Relaxed structures: Nb2Mo3

Films of Nb2Mo3 were cut with (0001), (11-20) or (10-11) faces. Each has the bulk's composition, and bare surfaces. Indices refer to the conventional cell of the ordered crystal (R-3m). On the cubic axes of the simpler crystal in which Nb and Mo aren't told apart, (0001) is of the type {111}, (11-20) is of the type {110} and (10-11) is of the type {411}. The in-plane lattice was held at the bulk's, and all atoms relaxed.

Nb2Mo3 (R-3m), relaxed in r2SCAN+rVV10:
{"group": "R-3m", "cell": {"a": 4.514, "c": 13.922}, "sites": [["Mo", "3a", 0, 0, 0], ["Mo", "6c", 0, 0, 0.1962], ["Nb", "6c", 0, 0, 0.3976]]}

The (0001) surface of Nb2Mo3 (R-3m), 9.2 Å film, relaxed in r2SCAN:
10
Lattice="4.5257 0 0 -2.2629 3.9194 0 0 0 21.3799" pbc="T T F"
Mo 0 0 6.796
Nb 0 2.613 7.519
Mo 2.263 1.306 8.304
Nb 0 0 9.285
Mo 0 2.613 10.251
Mo 2.263 1.306 11.129
Nb 0 0 12.095
Mo 0 2.613 13.076
Nb 2.263 1.306 13.861
Mo 0 0 14.584

The (0001) surface of Nb2Mo3 (R-3m), 9.2 Å film, relaxed in PBEsol:
10
Lattice="4.4957 0 0 -2.2478 3.8934 0 0 0 21.3799" pbc="T T F"
Mo 0 0 6.827
Nb 0 2.596 7.532
Mo 2.248 1.298 8.32
Nb 0 0 9.306
Mo 0 2.596 10.251
Mo 2.248 1.298 11.129
Nb 0 0 12.074
Mo 0 2.596 13.059
Nb 2.248 1.298 13.847
Mo 0 0 14.553

The (0001) surface of Nb2Mo3 (R-3m), 9.2 Å film, relaxed in r2SCAN+rVV10:
10
Lattice="4.5144 0 0 -2.2572 3.9096 0 0 0 21.3799" pbc="T T F"
Mo 0 0 6.796
Nb 0 2.606 7.521
Mo 2.257 1.303 8.309
Nb 0 0 9.288
Mo 0 2.606 10.251
Mo 2.257 1.303 11.129
Nb 0 0 12.091
Mo 0 2.606 13.071
Nb 2.257 1.303 13.859
Mo 0 0 14.584

The (11-20) surface of Nb2Mo3 (R-3m), 9.0 Å film, relaxed in r2SCAN:
20
Lattice="6.9958 -0.0113 0 -1.1319 5.2133 0 0 0 19.7435" pbc="T T F"
Nb 0.386 1.528 6.504
Nb 5.478 3.674 6.504
Mo 4.736 0.565 6.605
Mo 2.932 2.601 6.583
Mo 1.127 4.637 6.605
Mo 0 0 8.729
Nb 2.548 1.06 8.745
Mo 5.177 2.049 8.723
Mo 0.687 3.153 8.723
Nb 3.316 4.142 8.745
Mo 4.751 0.541 11.021
Nb 0.384 1.541 10.998
Mo 2.932 2.601 11.015
Nb 5.48 3.661 10.998
Mo 1.113 4.661 11.021
Mo 5.191 2.025 13.138
Mo 0.673 3.177 13.138
Mo 0 0 13.161
Nb 2.546 1.073 13.239
Nb 3.318 4.129 13.239

The (11-20) surface of Nb2Mo3 (R-3m), 9.0 Å film, relaxed in PBEsol:
20
Lattice="6.9394 0 0 -1.1145 5.1675 0 0 0 19.7435" pbc="T T F"
Nb 0.384 1.52 6.528
Nb 5.441 3.647 6.528
Mo 4.701 0.562 6.625
Mo 2.912 2.584 6.607
Mo 1.124 4.605 6.625
Mo 0 0 8.736
Mo 5.137 2.046 8.732
Mo 0.688 3.121 8.732
Nb 2.532 1.05 8.754
Nb 3.293 4.117 8.754
Mo 4.715 0.537 11.012
Nb 0.38 1.534 10.989
Mo 2.912 2.584 11.007
Nb 5.445 3.634 10.989
Mo 1.11 4.63 11.012
Mo 0 0 13.136
Mo 5.151 2.021 13.119
Mo 0.674 3.146 13.119
Nb 2.529 1.063 13.216
Nb 3.296 4.104 13.216

The (11-20) surface of Nb2Mo3 (R-3m), 9.0 Å film, relaxed in r2SCAN+rVV10:
20
Lattice="6.979 -0.0119 0 -1.1297 5.2009 0 0 0 19.7435" pbc="T T F"
Nb 0.385 1.525 6.506
Nb 5.464 3.664 6.506
Mo 4.725 0.562 6.607
Mo 2.925 2.595 6.585
Mo 1.125 4.627 6.607
Mo 0 0 8.731
Nb 2.542 1.056 8.748
Mo 5.164 2.045 8.726
Mo 0.685 3.144 8.726
Nb 3.307 4.133 8.748
Mo 4.739 0.538 11.018
Nb 0.383 1.538 10.995
Mo 2.925 2.595 11.012
Nb 5.467 3.651 10.995
Mo 1.11 4.651 11.018
Mo 5.179 2.02 13.136
Mo 0.67 3.169 13.136
Mo 0 0 13.158
Nb 2.54 1.069 13.238
Nb 3.31 4.12 13.238

The (10-11) surface of Nb2Mo3 (R-3m), 11.2 Å film, relaxed in r2SCAN:
15
Lattice="4.5257 0 0 -2.2629 4.8311 0 0 0 23.4788" pbc="T T F"
Nb 2.263 3.248 6.598
Mo 0 1.019 7.357
Mo 0 3.709 7.956
Mo 2.263 1.568 8.648
Nb 2.263 4.261 9.471
Nb 0 2.186 10.244
Mo 2.263 0.06 11.021
Mo 2.263 2.698 11.739
Mo 0 0.506 12.458
Nb 0 3.211 13.235
Nb 2.263 1.136 14.008
Mo 2.263 3.829 14.831
Mo 0 1.688 15.523
Mo 0 4.378 16.122
Nb 2.263 2.149 16.88

The (10-11) surface of Nb2Mo3 (R-3m), 11.2 Å film, relaxed in PBEsol:
15
Lattice="4.4957 0 0 -2.2478 4.7846 0 0 0 23.4788" pbc="T T F"
Nb 2.248 3.215 6.635
Mo 0 1.023 7.378
Mo 0 3.685 7.98
Mo 2.248 1.564 8.676
Nb 2.248 4.227 9.488
Nb 0 2.163 10.252
Mo 2.248 0.058 11.021
Mo 2.248 2.672 11.739
Mo 0 0.502 12.458
Nb 0 3.182 13.227
Nb 2.248 1.118 13.991
Mo 2.248 3.781 14.803
Mo 0 1.66 15.499
Mo 0 4.322 16.1
Nb 2.248 2.13 16.844

The (10-11) surface of Nb2Mo3 (R-3m), 11.2 Å film, relaxed in r2SCAN+rVV10:
15
Lattice="4.5144 0 0 -2.2572 4.8198 0 0 0 23.4788" pbc="T T F"
Nb 2.257 3.237 6.605
Mo 0 1.023 7.362
Mo 0 3.703 7.964
Mo 2.257 1.565 8.658
Nb 2.257 4.251 9.475
Nb 0 2.18 10.247
Mo 2.257 0.059 11.021
Mo 2.257 2.692 11.739
Mo 0 0.505 12.458
Nb 0 3.205 13.232
Nb 2.257 1.134 14.004
Mo 2.257 3.819 14.821
Mo 0 1.681 15.515
Mo 0 4.362 16.117
Nb 2.257 2.147 16.874
